Relaxed structures: GeZr2O6

A uniaxial stress strained GeZr2O6 along [001]. Positive strain is tensile. Indices refer to the conventional cell of the ordered crystal (C2). The atoms and the rest of the lattice relaxed, so that the only stress is the imposed one.

GeZr2O6 (C2), relaxed in PBE (GPAW):
{"group": "C2", "cell": {"a": 9.92, "b": 6.065, "c": 6.415, "beta": 92.38}, "sites": [["Ge", "2a", 0, 0.5087, 0], ["O", "4c", 0.0632, 0.3417, 0.799], ["O", "4c", 0.1323, 0.6774, 0.1049], ["O", "4c", 0.2052, 0.9824, 0.5016], ["Zr", "4c", 0.2314, 0.2442, 0.6749]]}

GeZr2O6 (C2), +0.5% uniaxial strain along [001], relaxed in PBE (GPAW):
{"group": "C2", "cell": {"a": 9.934, "b": 6.06, "c": 6.44, "beta": 92.21}, "sites": [["Ge", "2a", 0, 0.5085, 0], ["O", "4c", 0.0649, 0.3414, 0.8009], ["O", "4c", 0.1311, 0.6773, 0.1072], ["O", "4c", 0.2054, 0.9827, 0.502], ["Zr", "4c", 0.2323, 0.2443, 0.675]]}

GeZr2O6 (C2), +1% uniaxial strain along [001], relaxed in PBE (GPAW):
{"group": "C2", "cell": {"a": 9.946, "b": 6.052, "c": 6.472, "beta": 92.03}, "sites": [["Ge", "2a", 0, 0.5083, 0], ["O", "4c", 0.0667, 0.3411, 0.8032], ["O", "4c", 0.1297, 0.6772, 0.1096], ["O", "4c", 0.2057, 0.9832, 0.5023], ["Zr", "4c", 0.2333, 0.2444, 0.6752]]}

GeZr2O6 (C2), +1.5% uniaxial strain along [001], relaxed in PBE (GPAW):
{"group": "C2", "cell": {"a": 9.969, "b": 6.047, "c": 6.504, "beta": 91.78}, "sites": [["Ge", "2a", 0, 0.508, 0], ["O", "4c", 0.0693, 0.3406, 0.8061], ["O", "4c", 0.1277, 0.677, 0.1129], ["O", "4c", 0.206, 0.9838, 0.5028], ["Zr", "4c", 0.2347, 0.2446, 0.6753]]}

GeZr2O6 (C2), +1.5% uniaxial strain along [001], other dimensions held, relaxed in PBE (GPAW):
{"group": "C2", "cell": {"a": 9.914, "b": 6.066, "c": 6.504, "beta": 92.46}, "sites": [["Ge", "2a", 0, 0.5055, 0], ["O", "4c", 0.067, 0.3395, 0.8043], ["O", "4c", 0.1295, 0.6748, 0.1114], ["O", "4c", 0.2059, 0.9872, 0.4987], ["Zr", "4c", 0.2332, 0.2458, 0.6742]]}
